Relaxed structures: Te

A uniaxial stress strained pure Te along [110]. Positive strain is tensile. The atoms and the rest of the lattice relaxed, so that the only stress is the imposed one.

Te (Pm-3m), unstable to distortion according to a learned potential, relaxed in rSCAN (GPAW):
{"group": "Pm-3m", "cell": {"a": 3.185}, "sites": [["Te", "1a", 0, 0, 0]]}

Te (Pm-3m), -1% uniaxial strain along [110], relaxed in r2SCAN (VASP):
{"group": "Cmmm", "cell": {"a": 4.461, "b": 4.546, "c": 3.187}, "sites": [["Te", "2d", 0, 0, 0.5]]}

Te (Pm-3m), -1% uniaxial strain along [110], relaxed in PBEsol (VASP):
{"group": "Cmmm", "cell": {"a": 4.412, "b": 4.496, "c": 3.152}, "sites": [["Te", "2d", 0, 0, 0.5]]}

Te (Pm-3m), -1% uniaxial strain along [110], relaxed in rSCAN (GPAW):
{"group": "Cmmm", "cell": {"a": 4.459, "b": 4.543, "c": 3.186}, "sites": [["Te", "2d", 0, 0, 0.5]]}

Te (Pm-3m), -2% uniaxial strain along [110], relaxed in r2SCAN (VASP):
{"group": "Cmmm", "cell": {"a": 4.416, "b": 4.582, "c": 3.189}, "sites": [["Te", "2d", 0, 0, 0.5]]}

Te (Pm-3m), -2% uniaxial strain along [110], relaxed in PBEsol (VASP):
{"group": "Cmmm", "cell": {"a": 4.368, "b": 4.532, "c": 3.154}, "sites": [["Te", "2d", 0, 0, 0.5]]}

Te (Pm-3m), -2% uniaxial strain along [110], relaxed in rSCAN (GPAW):
{"group": "Cmmm", "cell": {"a": 4.414, "b": 4.58, "c": 3.187}, "sites": [["Te", "2d", 0, 0, 0.5]]}

Te (Pm-3m), -3% uniaxial strain along [110], relaxed in r2SCAN (VASP):
{"group": "Cmmm", "cell": {"a": 4.371, "b": 4.62, "c": 3.191}, "sites": [["Te", "2d", 0, 0, 0.5]]}

Te (Pm-3m), -3% uniaxial strain along [110], relaxed in PBEsol (VASP):
{"group": "Cmmm", "cell": {"a": 4.323, "b": 4.572, "c": 3.155}, "sites": [["Te", "2d", 0, 0, 0.5]]}

Te (Pm-3m), -3% uniaxial strain along [110], relaxed in rSCAN (GPAW):
{"group": "Cmmm", "cell": {"a": 4.369, "b": 4.619, "c": 3.188}, "sites": [["Te", "2d", 0, 0, 0.5]]}

Te (Pm-3m), -3% uniaxial strain along [110], other dimensions held, relaxed in r2SCAN (VASP):
{"group": "Cmmm", "cell": {"a": 4.371, "b": 4.506, "c": 3.187}, "sites": [["Te", "2d", 0, 0, 0.5]]}

Te (Pm-3m), -3% uniaxial strain along [110], other dimensions held, relaxed in PBEsol (VASP):
{"group": "Cmmm", "cell": {"a": 4.323, "b": 4.457, "c": 3.152}, "sites": [["Te", "2d", 0, 0, 0.5]]}

Te (Pm-3m), -3% uniaxial strain along [110], other dimensions held, relaxed in rSCAN (GPAW):
{"group": "Cmmm", "cell": {"a": 4.369, "b": 4.504, "c": 3.185}, "sites": [["Te", "2d", 0, 0, 0.5]]}
